Trigonal GaAlB4N6 from first principles

The starting structure is that of BN (P6_3mc), with 1/6 of the B replaced by Al and 1/6 of the B replaced by Ga in one ordered arrangement.

The geometry is from PBE (Quantum ESPRESSO, 50 Ry cutoff) under symmetry constraints. Single-point runs followed with LDA (VASP). Values from the machine-learned potential MACE-MPA-0 follow a separate relaxation.

Computing times, on virtual CPUs of a shared server
Method | k-points | One run
PBE (Quantum ESPRESSO) | 11×11×2 | 2.2 min on 2 CPUs
LDA (VASP) | 11×11×2 | not given
r2SCAN+rVV10 (VASP) | 11×11×2 | not given
HSE06@PBE (GPAW) | 6×6×1 | not given
HSE06 (VASP) | 6×6×1 | not given
MACE-MPA-0 | n/a | under 1 s on 1 CPU
One run is the wall time to compute the 12-atom cell from scratch, at fixed geometry with those k-points, plus any analysis of its bands, orbitals and charges, which differs between methods.

The hardness isn't simulated, but is estimated as 0.151 times the shear modulus, by Teter's empirical rule. In tests on known covalent crystals, that was typically within 20% of the measured hardness, and at times 50% off. It leaves out the hardening of real samples by alloying, dopants and other defects.

The crystal is trigonal (P3m1). Its primitive cell in extended XYZ format, in Å:
12
Lattice="2.769 0 0 -1.3845 2.398 0 0 0 13.8174" pbc="T T T"
B 1.384 0.799 4.623
B 0 1.599 6.724
B 1.384 0.799 13.704
B 0 1.599 11.611
N 1.384 0.799 3.103
N 0 1.599 0.42
N 1.384 0.799 7.243
N 0 1.599 5.168
N 1.384 0.799 12.151
N 0 1.599 10.099
Al 0 1.599 2.316
Ga 1.384 0.799 9.198

Al has 4 N at 1.78 to 1.90 Å; Ga has 4 N at 1.84 to 1.95 Å; B has 4 N at 1.51 to 1.69 Å.

Property | Method and value
Formation energy (eV/atom) | PBE gives −0.725, MACE-MPA-0 gives −0.771
Bulk modulus (GPa) | MACE-MPA-0 gives 263
Vickers hardness estimate (GPa) | MACE-MPA-0 gives 23.0
Mean electronic permittivity | LDA gives 5.08
Shear modulus (GPa) | MACE-MPA-0 gives 152

At 0 K, PBE in the program VASP finds no imaginary vibration at the zone centre.